Relaxed structures: ScAgSnS4

In ScAgSnS4, one S atom in 16 (next to 1 Ag, 1 Sc and 2 Sn) was replaced by Cl or Se. All runs used one cell of 28 atoms, in which the atoms and the lattice relaxed.

Cl substituting for S (next to 1 Ag, 1 Sc and 2 Sn) in ScAgSnS4 (Imma), 1 in 16, relaxed in r2SCAN:
28
Lattice="-7.5873 0 -0.0412 0 -7.7682 0 0.0589 0 10.7125" pbc="T T T"
Sn -0.146 -7.647 0.021
Sn -0.146 -4.005 0.021
Cl -5.655 -1.942 0.067
S -1.717 -1.942 0.107
Ag -3.995 -5.826 1.541
S -7.521 -3.695 2.5
S -7.521 -0.189 2.5
Sc -5.617 -1.942 2.657
Sc -1.843 -1.942 2.743
S -3.734 -3.695 2.772
S -3.734 -0.189 2.772
Ag -7.553 -5.826 3.813
S -5.544 -1.942 5.244
Sn -3.776 -7.762 5.334
Sn -3.776 -3.89 5.334
S -2.007 -1.942 5.312
S -5.545 -5.826 5.39
S -1.997 -5.826 5.398
Ag 0.027 -1.942 6.848
S -3.784 -7.574 7.899
S -3.784 -4.078 7.899
Sc -5.68 -5.826 7.986
Sc -1.878 -5.826 7.985
S 0.018 -7.595 8.181
S 0.018 -4.057 8.181
Ag -3.287 -1.942 8.975
S -5.824 -5.826 10.605
S -1.869 -5.826 10.642

Cl substituting for S (next to 1 Ag, 1 Sc and 2 Sn) in ScAgSnS4 (Imma), 1 in 16, relaxed in PBEsol:
28
Lattice="-7.4864 0 -0.0361 0 -7.6989 0 0.0514 0 10.6278" pbc="T T T"
Sn -0.14 -7.585 0.022
Sn -0.14 -3.964 0.022
Cl -5.584 -1.925 0.069
S -1.728 -1.925 0.116
Ag -3.915 -5.774 1.519
S -7.427 -3.672 2.509
S -7.427 -0.177 2.509
Sc -5.552 -1.925 2.636
S -3.691 -3.671 2.73
Sc -1.826 -1.925 2.732
S -3.691 -0.179 2.73
Ag -7.457 -5.774 3.783
S -5.507 -1.925 5.204
Sn -3.734 -7.693 5.293
Sn -3.734 -3.856 5.293
S -1.961 -1.925 5.275
S -5.508 -5.774 5.356
S -1.951 -5.774 5.353
Ag 0.018 -1.925 6.802
S -3.729 -7.513 7.859
Sc -5.598 -5.774 7.931
Sc -1.843 -5.774 7.919
S -3.729 -4.035 7.859
S 0.024 -7.537 8.097
S 0.024 -4.011 8.097
Ag -3.245 -1.925 8.904
S -5.723 -5.774 10.527
S -1.878 -5.774 10.545

Se substituting for S (next to 1 Ag, 1 Sc and 2 Sn) in ScAgSnS4 (Imma), 1 in 16, relaxed in r2SCAN:
28
Lattice="-7.5888 0 -0.0118 0 -7.6621 0 0.017 0 10.8182" pbc="T T T"
Sn -0.001 -7.648 0.006
Sn -0.001 -3.846 0.006
Se -5.713 -1.916 0.027
S -1.747 -1.916 0.087
Ag -3.805 -5.747 1.464
S -0.024 -3.672 2.576
S -0.024 -0.159 2.576
Sc -1.918 -1.916 2.708
Sc -5.73 -1.916 2.785
S -3.818 -3.672 2.85
S -3.818 -0.159 2.85
Ag -7.568 -5.747 3.939
S -2.035 -1.916 5.333
Sn -3.786 -7.653 5.399
Sn -3.786 -3.841 5.399
S -5.548 -1.916 5.374
S -5.555 -5.747 5.475
S -2.023 -5.747 5.47
Ag -0.021 -1.916 6.879
S -3.796 -7.487 7.951
S -3.796 -4.006 7.951
Sc -5.712 -5.747 8.098
Sc -1.892 -5.747 8.103
S -0.008 -7.498 8.248
S -0.008 -3.995 8.248
Ag -3.554 -1.916 9.22
S -5.813 -5.747 10.734
S -1.754 -5.747 10.749

Se substituting for S (next to 1 Ag, 1 Sc and 2 Sn) in ScAgSnS4 (Imma), 1 in 16, relaxed in PBEsol:
28
Lattice="-7.4833 0 -0.0092 0 -7.6149 0 0.0131 0 10.7222" pbc="T T T"
Sn -7.481 -7.6 -0.005
Sn -7.481 -3.823 -0.005
Se -5.604 -1.904 0.045
S -1.747 -1.904 0.081
Ag -3.738 -5.711 1.46
S -0.041 -3.655 2.576
S -0.041 -0.152 2.576
Sc -1.911 -1.904 2.672
S -3.783 -3.653 2.797
Sc -5.674 -1.904 2.788
S -3.783 -0.154 2.797
Ag -7.451 -5.711 3.897
Sn -3.73 -7.603 5.348
Sn -3.73 -3.819 5.348
S -5.493 -1.904 5.342
S -1.98 -1.904 5.28
S -5.503 -5.711 5.432
S -1.964 -5.711 5.416
Ag -0.023 -1.904 6.824
S -3.738 -7.446 7.904
S -3.738 -3.977 7.904
Sc -5.628 -5.711 8.032
Sc -1.861 -5.711 8.031
S -0.003 -7.458 8.149
S -0.003 -3.964 8.149
Ag -3.52 -1.904 9.135
S -5.705 -5.711 10.646
S -1.759 -5.711 10.649
